MnCoNi14 (Amm2)

This crystal was modelled from FeCoNi14 (Amm2) by replacing Fe by Mn.

Structure relaxed by r2SCAN in a DFT program. Also run on that structure: the hybrid HSE06. Relaxed separately: PBEsol and the machine-learned potential MACE-MPA-0.

Computing times, on virtual CPUs of a shared AMD EPYC server
Method | k-points | One run
r2SCAN | 4×8×8 | 4.3 min on 6 CPUs
PBEsol | 4×8×8 | 3.2 min on 2 CPUs
r2SCAN+rVV10 | 4×8×8 | 1.9 min on 4 CPUs
HSE06 | 4×8×8 | 5.2 min on 16 CPUs
MACE-MPA-0 | n/a | under 1 s on 1 CPU
One run is the wall time to compute the 16-atom cell from scratch, at fixed geometry with those k-points, plus any analysis of its bands, orbitals and charges, which differs between methods.

r2SCAN tends to overstate a metal's moments. The formation energy's elemental references include antiferromagnetic fcc Mn. HSE06 tends to make a metal's bands too wide and its moments too large, so a GGA is often nearer to measurement. The density of states is a broadened average over interpolated bands, and can be 20% or more from the value at the Fermi level itself. The spins were started parallel, and another order may lie lower.

The crystal is orthorhombic (Amm2). Its primitive cell in extended XYZ format, in Å:
16
Lattice="8.0967 0 0 0 2.4725 4.2848 0 -2.4725 4.2848" pbc="T T T"
Mn 0 0 8.563
Co 0 0 4.269
Ni 4.048 0 1.443
Ni 4.048 0 5.721
Ni 2.004 0 2.876
Ni 6.093 0 2.876
Ni 2.042 0 7.153
Ni 6.054 0 7.153
Ni 0 -1.233 6.416
Ni 0 1.233 6.416
Ni 4.048 1.231 3.569
Ni 4.048 -1.231 3.569
Ni 2.036 1.23 5.012
Ni 6.061 -1.23 5.012
Ni 6.061 1.23 5.012
Ni 2.036 -1.23 5.012

At 0 K, MACE-MPA-0 finds no imaginary vibration in a supercell of 64 atoms.

Property | r2SCAN | HSE06 | PBEsol | MACE-MPA-0
Formation energy (eV/atom) | −0.019 | n/a | 0.003 | −0.005
Spin moment per atom (μB) | 0.98 | 1.07 | 0.82 | n/a
Volume per atom (Å³) | 10.72 | n/a | 10.49 | 11.02
Bulk modulus (GPa) | n/a | n/a | n/a | 198
Density of states within 0.4 eV of E_F (states/eV per atom) | 1.04 | 0.32 | 1.46 | n/a

It has no band gap in r2SCAN, and the states at the Fermi level are mainly Ni d. It has none in HSE06 either.